Trigonal BaSrI3Cl from first principles

BaSrI3Cl was derived from BaSrCl4 (R-3m) by replacing 75% of the Cl by I in an ordered pattern.

We optimised the atoms and lattice with plane-wave r2SCAN, keeping the symmetry. For comparison we relaxed it with the hybrid HSE06 and PBEsol.

Computing times, on virtual CPUs of a shared AMD EPYC server
Method | k-points | One run
r2SCAN | 6×6×6 | 66 s on 1 CPU
PBEsol | 6×6×6 | 48 s on 1 CPU
HSE06 | 3×3×3 | 59 s on 1 CPU
One run is the wall time to compute the 6-atom cell from scratch, at fixed geometry with those k-points, plus any analysis of its bands, orbitals and charges, which differs between methods. Semilocal runs correct the energies, forces and stresses of HSE06 for a coarse k-mesh, and a single run's time leaves them out.

A machine-learned potential finds that this structure, once disturbed, distorts and gains at least 26 meV per atom. Spin-orbit coupling is left out of the properties listed below, though the crystal holds I. The formation energy's elemental references include the I2 molecule. The HSE06 k-mesh is coarse, which can put its gap about 0.05 eV off.

The crystal is trigonal (R3m). Its primitive cell in JSON:
{"lattice_angstrom": [[-2.8402, 4.9194, 0.0], [2.8402, 4.9194, 0.0], [2.8402, -1.6398, -9.1253]], "species": ["I", "I", "I", "Cl", "Sr", "Ba"], "fractional": [[0.7322, 0.1339, 0.5982], [0.2462, 0.3769, 0.8693], [0.7608, 0.6196, 0.1412], [0.248, 0.876, 0.372], [0.997, 0.5015, 0.4955], [0.0159, 0.992, 0.0239]]}

Property | r2SCAN | HSE06 | PBEsol
Band gap (eV) | 4.30 | 4.85 | 3.70
Formation energy (eV/atom) | −2.282 | −2.145 | −2.063
Volume per atom (Å³) | 42.50 | 42.48 | 40.26
Harmonic-mean electron mass (m_e) | 0.667 | 0.626 | 0.629
Harmonic-mean hole mass (m_e) | 1.00 | 0.96 | 0.86

In r2SCAN the gap is direct; the valence edge is mainly I p and Cl p; the conduction edge is mainly Ba d and Sr d.

At 0 K, r2SCAN finds a vibration that is very soft or unstable.